Computed properties of Ga5Al2As3Sb4 (R3m)

The starting structure is that of GaSb (F-43m), with 2/7 of the Ga replaced by Al and 3/7 of the Sb replaced by As in one ordered arrangement.

Structure relaxed by PBE in the program VASP. Relaxed separately: the machine-learned potential PET-OMat-S.

Computing times, on virtual CPUs of a shared server
Method | k-points | One run
PBE (VASP) | 7×7×7 | 3.3 min on 8 CPUs
r2SCAN (VASP) | 7×7×7 | 9.4 min on 16 CPUs
PET-OMat-S | n/a | under 1 s on 1 CPU
One run is the wall time to compute the 14-atom cell from scratch, at fixed geometry with those k-points, plus any analysis of its bands, orbitals and charges, which differs between methods.

data_Ga5Al2As3Sb4
_symmetry_space_group_name_H-M 'R3m'
_symmetry_Int_Tables_number 160
_cell_length_a 4.268
_cell_length_b 4.268
_cell_length_c 73.006
_cell_angle_alpha 90
_cell_angle_beta 90
_cell_angle_gamma 120
loop_
_atom_site_label
_atom_site_fract_x
_atom_site_fract_y
_atom_site_fract_z
Al1 0 0 0.7119
Al2 0 0 0.2841
Ga1 0 0 0.0007
Ga2 0 0 0.4285
Ga3 0 0 0.1452
Ga4 0 0 0.8564
Ga5 0 0 0.5729
As1 0 0 0.6779
As2 0 0 0.8222
As3 0 0 0.25
Sb1 0 0 0.3919
Sb2 0 0 0.1083
Sb3 0 0 0.5361
Sb4 0 0 0.9639

Al has 1 As at 2.48 to 2.49 and 3 Sb at 2.65 Å.

Property | Method and value
Formation energy (eV/atom) | PBE gives −0.216, PET-OMat-S gives −0.204
Bulk modulus (GPa) | PET-OMat-S gives 49

At 0 K, PET-OMat-S finds no imaginary vibration in a supercell of 56 atoms.